Relaxed structures: Mg3Cd

One point defect at a time was put into Mg3Cd: Cd vacancy; Mg-on-Cd antisite; C interstitial. The perfect cell has 24 atoms. Its lattice was held, and the atoms relaxed.

A neutral Cd vacancy in Mg3Cd (P63/mmc), 24-atom cell, relaxed in PBE (VASP):
{"group": "R32", "cell": {"a": 10.916, "c": 15.301}, "sites": [["Cd", "6c", 0, 0, 0.3327], ["Cd", "9e", 0, 0.3352, 0.5], ["Mg", "9d", 0, 0.4989, 0], ["Mg", "9e", 0, 0.8345, 0.5], ["Mg", "18f", 0.0012, 0.8358, 0.1657], ["Mg", "18f", 0.0012, 0.5005, 0.6663]]}

A neutral Mg-on-Cd antisite in Mg3Cd (P63/mmc), 24-atom cell, relaxed in PBE (VASP):
{"group": "R32", "cell": {"a": 10.916, "c": 15.301}, "sites": [["Cd", "6c", 0, 0, 0.3343], ["Cd", "9e", 0, 0.3345, 0.5], ["Mg", "3a", 0, 0, 0], ["Mg", "9d", 0, 0.4983, 0], ["Mg", "9e", 0, 0.8346, 0.5], ["Mg", "18f", 0.0009, 0.8342, 0.1673], ["Mg", "18f", 0.0014, 0.501, 0.3334]]}

A neutral C interstitial in Mg3Cd (P63/mmc), 24-atom cell, relaxed in PBE (VASP):
{"group": "R-3", "cell": {"a": 10.916, "c": 15.301}, "sites": [["C", "3a", 0, 0, 0], ["Cd", "18f", 0.0025, 0.659, 0.9138], ["Mg", "18f", 0.0023, 0.8367, 0.0808], ["Mg", "18f", 0.0043, 0.8319, 0.7498], ["Mg", "18f", 0.0054, 0.1705, 0.5837]]}
